Relaxed structures: CaPbTe2

In CaPbTe2, every Ca atom was replaced by Zn, Sr or Cd. Each began in the structure of CaPbTe2, and the atoms and the lattice relaxed within its symmetry.

CaPbTe2 (P4/mmm), relaxed in PBEsol (VASP):
{"group": "P4/mmm", "cell": {"a": 4.516, "c": 6.377}, "sites": [["Ca", "1a", 0, 0, 0], ["Pb", "1d", 0.5, 0.5, 0.5], ["Te", "1b", 0, 0, 0.5], ["Te", "1c", 0.5, 0.5, 0]]}

CaPbTe2 (P4/mmm), relaxed in B3PW91 (VASP):
{"group": "P4/mmm", "cell": {"a": 4.578, "c": 6.482}, "sites": [["Ca", "1a", 0, 0, 0], ["Pb", "1d", 0.5, 0.5, 0.5], ["Te", "1b", 0, 0, 0.5], ["Te", "1c", 0.5, 0.5, 0]]}

CaPbTe2 (P4/mmm), relaxed in optB88-vdW (SIESTA):
{"group": "P4/mmm", "cell": {"a": 4.585, "c": 6.475}, "sites": [["Ca", "1a", 0, 0, 0], ["Pb", "1d", 0.5, 0.5, 0.5], ["Te", "1b", 0, 0, 0.5], ["Te", "1c", 0.5, 0.5, 0]]}

ZnPbTe2 (P4/mmm), unstable to distortion according to a learned potential, relaxed in PBEsol (VASP):
{"group": "P4/mmm", "cell": {"a": 4.323, "c": 6.097}, "sites": [["Pb", "1d", 0.5, 0.5, 0.5], ["Te", "1b", 0, 0, 0.5], ["Te", "1c", 0.5, 0.5, 0], ["Zn", "1a", 0, 0, 0]]}

ZnPbTe2 (P4/mmm), unstable to distortion according to a learned potential, relaxed in WC (Quantum ESPRESSO):
{"group": "P4/mmm", "cell": {"a": 4.322, "c": 6.095}, "sites": [["Pb", "1d", 0.5, 0.5, 0.5], ["Te", "1b", 0, 0, 0.5], ["Te", "1c", 0.5, 0.5, 0], ["Zn", "1a", 0, 0, 0]]}

ZnPbTe2 (P4/mmm), unstable to distortion according to a learned potential, relaxed in SG4 (VASP):
{"group": "P4/mmm", "cell": {"a": 4.306, "c": 6.071}, "sites": [["Pb", "1d", 0.5, 0.5, 0.5], ["Te", "1b", 0, 0, 0.5], ["Te", "1c", 0.5, 0.5, 0], ["Zn", "1a", 0, 0, 0]]}

ZnPbTe2 (P4/mmm), unstable to distortion according to a learned potential, relaxed in optB88-vdW (SIESTA):
{"group": "P4/mmm", "cell": {"a": 4.409, "c": 6.231}, "sites": [["Pb", "1d", 0.5, 0.5, 0.5], ["Te", "1b", 0, 0, 0.5], ["Te", "1c", 0.5, 0.5, 0], ["Zn", "1a", 0, 0, 0]]}

SrPbTe2 (P4/mmm), relaxed in PBEsol (VASP):
{"group": "P4/mmm", "cell": {"a": 4.62, "c": 6.53}, "sites": [["Pb", "1d", 0.5, 0.5, 0.5], ["Sr", "1a", 0, 0, 0], ["Te", "1b", 0, 0, 0.5], ["Te", "1c", 0.5, 0.5, 0]]}

SrPbTe2 (P4/mmm), relaxed in WC (Quantum ESPRESSO):
{"group": "P4/mmm", "cell": {"a": 4.619, "c": 6.528}, "sites": [["Pb", "1d", 0.5, 0.5, 0.5], ["Sr", "1a", 0, 0, 0], ["Te", "1b", 0, 0, 0.5], ["Te", "1c", 0.5, 0.5, 0]]}

SrPbTe2 (P4/mmm), relaxed in SG4 (VASP):
{"group": "P4/mmm", "cell": {"a": 4.611, "c": 6.517}, "sites": [["Pb", "1d", 0.5, 0.5, 0.5], ["Sr", "1a", 0, 0, 0], ["Te", "1b", 0, 0, 0.5], ["Te", "1c", 0.5, 0.5, 0]]}

SrPbTe2 (P4/mmm), relaxed in r2SCAN (VASP):
{"group": "P4/mmm", "cell": {"a": 4.687, "c": 6.625}, "sites": [["Pb", "1d", 0.5, 0.5, 0.5], ["Sr", "1a", 0, 0, 0], ["Te", "1b", 0, 0, 0.5], ["Te", "1c", 0.5, 0.5, 0]]}

SrPbTe2 (P4/mmm), relaxed in B3PW91 (VASP):
{"group": "P4/mmm", "cell": {"a": 4.685, "c": 6.635}, "sites": [["Pb", "1d", 0.5, 0.5, 0.5], ["Sr", "1a", 0, 0, 0], ["Te", "1b", 0, 0, 0.5], ["Te", "1c", 0.5, 0.5, 0]]}

SrPbTe2 (P4/mmm), relaxed in optB88-vdW (SIESTA):
{"group": "P4/mmm", "cell": {"a": 4.686, "c": 6.625}, "sites": [["Pb", "1d", 0.5, 0.5, 0.5], ["Sr", "1a", 0, 0, 0], ["Te", "1b", 0, 0, 0.5], ["Te", "1c", 0.5, 0.5, 0]]}

CdPbTe2 (P4/mmm), unstable to distortion according to a learned potential, relaxed in PBEsol (VASP):
{"group": "P4/mmm", "cell": {"a": 4.411, "c": 6.216}, "sites": [["Cd", "1a", 0, 0, 0], ["Pb", "1d", 0.5, 0.5, 0.5], ["Te", "1b", 0, 0, 0.5], ["Te", "1c", 0.5, 0.5, 0]]}

CdPbTe2 (P4/mmm), unstable to distortion according to a learned potential, relaxed in WC (Quantum ESPRESSO):
{"group": "P4/mmm", "cell": {"a": 4.413, "c": 6.219}, "sites": [["Cd", "1a", 0, 0, 0], ["Pb", "1d", 0.5, 0.5, 0.5], ["Te", "1b", 0, 0, 0.5], ["Te", "1c", 0.5, 0.5, 0]]}

CdPbTe2 (P4/mmm), unstable to distortion according to a learned potential, relaxed in SG4 (VASP):
{"group": "P4/mmm", "cell": {"a": 4.397, "c": 6.195}, "sites": [["Cd", "1a", 0, 0, 0], ["Pb", "1d", 0.5, 0.5, 0.5], ["Te", "1b", 0, 0, 0.5], ["Te", "1c", 0.5, 0.5, 0]]}

CdPbTe2 (P4/mmm), unstable to distortion according to a learned potential, relaxed in r2SCAN (VASP):
{"group": "P4/mmm", "cell": {"a": 4.475, "c": 6.301}, "sites": [["Cd", "1a", 0, 0, 0], ["Pb", "1d", 0.5, 0.5, 0.5], ["Te", "1b", 0, 0, 0.5], ["Te", "1c", 0.5, 0.5, 0]]}

CdPbTe2 (P4/mmm), unstable to distortion according to a learned potential, relaxed in optB88-vdW (SIESTA):
{"group": "P4/mmm", "cell": {"a": 4.494, "c": 6.338}, "sites": [["Cd", "1a", 0, 0, 0], ["Pb", "1d", 0.5, 0.5, 0.5], ["Te", "1b", 0, 0, 0.5], ["Te", "1c", 0.5, 0.5, 0]]}

SrPbTe2 (P4/mmm), held on the lattice of CaPbTe2, relaxed in PBEsol (VASP):
{"group": "P4/mmm", "cell": {"a": 4.509, "c": 6.412}, "sites": [["Pb", "1d", 0.5, 0.5, 0.5], ["Sr", "1a", 0, 0, 0], ["Te", "1b", 0, 0, 0.5], ["Te", "1c", 0.5, 0.5, 0]]}

SrPbTe2 (P4/mmm), held on the lattice of CaPbTe2, relaxed in WC (Quantum ESPRESSO):
{"group": "P4/mmm", "cell": {"a": 4.509, "c": 6.414}, "sites": [["Pb", "1d", 0.5, 0.5, 0.5], ["Sr", "1a", 0, 0, 0], ["Te", "1b", 0, 0, 0.5], ["Te", "1c", 0.5, 0.5, 0]]}

SrPbTe2 (P4/mmm), held on the lattice of CaPbTe2, relaxed in SG4 (VASP):
{"group": "P4/mmm", "cell": {"a": 4.5, "c": 6.398}, "sites": [["Pb", "1d", 0.5, 0.5, 0.5], ["Sr", "1a", 0, 0, 0], ["Te", "1b", 0, 0, 0.5], ["Te", "1c", 0.5, 0.5, 0]]}

SrPbTe2 (P4/mmm), held on the lattice of CaPbTe2, relaxed in r2SCAN (VASP):
{"group": "P4/mmm", "cell": {"a": 4.573, "c": 6.497}, "sites": [["Pb", "1d", 0.5, 0.5, 0.5], ["Sr", "1a", 0, 0, 0], ["Te", "1b", 0, 0, 0.5], ["Te", "1c", 0.5, 0.5, 0]]}

SrPbTe2 (P4/mmm), held on the lattice of CaPbTe2, relaxed in optB88-vdW (SIESTA):
{"group": "P4/mmm", "cell": {"a": 4.579, "c": 6.508}, "sites": [["Pb", "1d", 0.5, 0.5, 0.5], ["Sr", "1a", 0, 0, 0], ["Te", "1b", 0, 0, 0.5], ["Te", "1c", 0.5, 0.5, 0]]}
